Relaxed structures: ZnAl3

In ZnAl3, every Zn atom was replaced by Cu, Ga or In. Each began in the structure of ZnAl3, and the atoms and the lattice relaxed within its symmetry.

ZnAl3 (C2/m), relaxed in r2SCAN (our DFT code):
{"group": "C2/m", "cell": {"a": 9.321, "b": 2.806, "c": 4.862, "beta": 100.06}, "sites": [["Al", "2d", 0, 0.5, 0.5], ["Al", "4i", 0.2484, 0.5, 0.2486], ["Zn", "2a", 0, 0, 0]]}

ZnAl3 (C2/m), relaxed in PBEsol (our DFT code):
{"group": "C2/m", "cell": {"a": 9.342, "b": 2.814, "c": 4.875, "beta": 100.3}, "sites": [["Al", "2d", 0, 0.5, 0.5], ["Al", "4i", 0.2478, 0.5, 0.2478], ["Zn", "2a", 0, 0, 0]]}

ZnAl3 (C2/m), relaxed in BEEF-vdW (VASP):
{"group": "C2/m", "cell": {"a": 9.447, "b": 2.833, "c": 4.92, "beta": 99.99}, "sites": [["Al", "2d", 0, 0.5, 0.5], ["Al", "4i", 0.2497, 0.5, 0.2497], ["Zn", "2a", 0, 0, 0]]}

ZnAl3 (C2/m), relaxed in BLYP (VASP):
{"group": "C2/m", "cell": {"a": 9.643, "b": 2.896, "c": 5.091, "beta": 101.79}, "sites": [["Al", "2d", 0, 0.5, 0.5], ["Al", "4i", 0.2493, 0.5, 0.2492], ["Zn", "2a", 0, 0, 0]]}

ZnAl3 (C2/m), relaxed in HSE06 (our DFT code):
{"group": "C2/m", "cell": {"a": 9.318, "b": 2.859, "c": 4.924, "beta": 100.04}, "sites": [["Al", "2d", 0, 0.5, 0.5], ["Al", "4i", 0.2491, 0.5, 0.2498], ["Zn", "2a", 0, 0, 0]]}

ZnAl3 (C2/m), relaxed in HSE12s+SOC (our DFT code):
{"group": "C2/m", "cell": {"a": 9.332, "b": 2.859, "c": 4.929, "beta": 100.01}, "sites": [["Al", "2d", 0, 0.5, 0.5], ["Al", "4i", 0.2496, 0.5, 0.2504], ["Zn", "2a", 0, 0, 0]]}

ZnAl3 (C2/m), relaxed in vdW-DF (SIESTA):
{"group": "C2/m", "cell": {"a": 9.574, "b": 2.871, "c": 5.008, "beta": 100.3}, "sites": [["Al", "2d", 0, 0.5, 0.5], ["Al", "4i", 0.2491, 0.5, 0.2487], ["Zn", "2a", 0, 0, 0]]}

CuAl3 (C2/m), relaxed in BEEF-vdW (VASP):
{"group": "C2/m", "cell": {"a": 9.078, "b": 2.827, "c": 4.814, "beta": 100.76}, "sites": [["Al", "2d", 0, 0.5, 0.5], ["Al", "4i", 0.2427, 0.5, 0.2427], ["Cu", "2a", 0, 0, 0]]}

CuAl3 (C2/m), relaxed in BLYP (VASP):
{"group": "C2/m", "cell": {"a": 9.015, "b": 2.892, "c": 5.003, "beta": 101.67}, "sites": [["Al", "2d", 0, 0.5, 0.5], ["Al", "4i", 0.241, 0.5, 0.2394], ["Cu", "2a", 0, 0, 0]]}

CuAl3 (C2/m), relaxed in HSE06 (our DFT code):
{"group": "C2/m", "cell": {"a": 9.039, "b": 2.881, "c": 4.706, "beta": 99.81}, "sites": [["Al", "2d", 0, 0.5, 0.5], ["Al", "4i", 0.2433, 0.5, 0.2428], ["Cu", "2a", 0, 0, 0]]}

CuAl3 (C2/m), relaxed in HSE12s+SOC (our DFT code):
{"group": "C2/m", "cell": {"a": 9.069, "b": 2.878, "c": 4.715, "beta": 99.84}, "sites": [["Al", "2d", 0, 0.5, 0.5], ["Al", "4i", 0.2438, 0.5, 0.2432], ["Cu", "2a", 0, 0, 0]]}

GaAl3 (C2/m), relaxed in r2SCAN (our DFT code) (doubtful: two programs disagree under PBEsol):
{"group": "C2/m", "cell": {"a": 9.447, "b": 2.896, "c": 4.815, "beta": 100.95}, "sites": [["Al", "2d", 0, 0.5, 0.5], ["Al", "4i", 0.2491, 0, 0.7491], ["Ga", "2a", 0, 0, 0]]}

GaAl3 (C2/m), relaxed in PBEsol (our DFT code) (doubtful: two programs disagree under PBEsol):
{"group": "C2/m", "cell": {"a": 9.488, "b": 2.911, "c": 4.841, "beta": 101.16}, "sites": [["Al", "2d", 0, 0.5, 0.5], ["Al", "4i", 0.2494, 0, 0.7494], ["Ga", "2a", 0, 0, 0]]}

GaAl3 (C2/m), relaxed in BEEF-vdW (VASP):
{"group": "C2/m", "cell": {"a": 9.58, "b": 2.927, "c": 4.879, "beta": 101.18}, "sites": [["Al", "2d", 0, 0.5, 0.5], ["Al", "4i", 0.2481, 0, 0.748], ["Ga", "2a", 0, 0, 0]]}

GaAl3 (C2/m), relaxed in BLYP (VASP):
{"group": "C2/m", "cell": {"a": 9.873, "b": 3.04, "c": 4.984, "beta": 100.96}, "sites": [["Al", "2d", 0, 0.5, 0.5], ["Al", "4i", 0.2464, 0, 0.7466], ["Ga", "2a", 0, 0, 0]]}

GaAl3 (C2/m), relaxed in HSE06 (our DFT code):
{"group": "C2/m", "cell": {"a": 9.639, "b": 2.836, "c": 4.941, "beta": 100.5}, "sites": [["Al", "2d", 0, 0.5, 0.5], ["Al", "4i", 0.248, 0, 0.7479], ["Ga", "2a", 0, 0, 0]]}

GaAl3 (C2/m), relaxed in HSE12s+SOC (our DFT code):
{"group": "C2/m", "cell": {"a": 9.63, "b": 2.833, "c": 4.937, "beta": 100.47}, "sites": [["Al", "2d", 0, 0.5, 0.5], ["Al", "4i", 0.2479, 0, 0.7478], ["Ga", "2a", 0, 0, 0]]}

GaAl3 (C2/m), relaxed in vdW-DF (SIESTA):
{"group": "C2/m", "cell": {"a": 9.831, "b": 2.992, "c": 4.989, "beta": 100.65}, "sites": [["Al", "2d", 0, 0.5, 0.5], ["Al", "4i", 0.2464, 0, 0.7466], ["Ga", "2a", 0, 0, 0]]}

InAl3 (C2/m), unstable to distortion according to a learned potential, relaxed in r2SCAN (our DFT code):
{"group": "C2/m", "cell": {"a": 9.779, "b": 3.046, "c": 5.071, "beta": 101.61}, "sites": [["Al", "2d", 0, 0.5, 0.5], ["Al", "4i", 0.2424, 0, 0.7334], ["In", "2a", 0, 0, 0]]}

InAl3 (C2/m), unstable to distortion according to a learned potential, relaxed in PBEsol (our DFT code):
{"group": "C2/m", "cell": {"a": 9.807, "b": 3.061, "c": 5.079, "beta": 101.89}, "sites": [["Al", "2d", 0, 0.5, 0.5], ["Al", "4i", 0.2426, 0, 0.7346], ["In", "2a", 0, 0, 0]]}

InAl3 (C2/m), unstable to distortion according to a learned potential, relaxed in BEEF-vdW (VASP):
{"group": "C2/m", "cell": {"a": 9.898, "b": 3.109, "c": 5.139, "beta": 102.68}, "sites": [["Al", "2d", 0, 0.5, 0.5], ["Al", "4i", 0.2407, 0, 0.7311], ["In", "2a", 0, 0, 0]]}

InAl3 (C2/m), unstable to distortion according to a learned potential, relaxed in HSE06 (our DFT code):
{"group": "C2/m", "cell": {"a": 9.826, "b": 2.958, "c": 5.297, "beta": 99.59}, "sites": [["Al", "2d", 0, 0.5, 0.5], ["Al", "4i", 0.2424, 0, 0.7286], ["In", "2a", 0, 0, 0]]}

InAl3 (C2/m), unstable to distortion according to a learned potential, relaxed in HSE12s+SOC (our DFT code):
{"group": "C2/m", "cell": {"a": 9.805, "b": 2.957, "c": 5.294, "beta": 99.56}, "sites": [["Al", "2d", 0, 0.5, 0.5], ["Al", "4i", 0.2425, 0, 0.7288], ["In", "2a", 0, 0, 0]]}
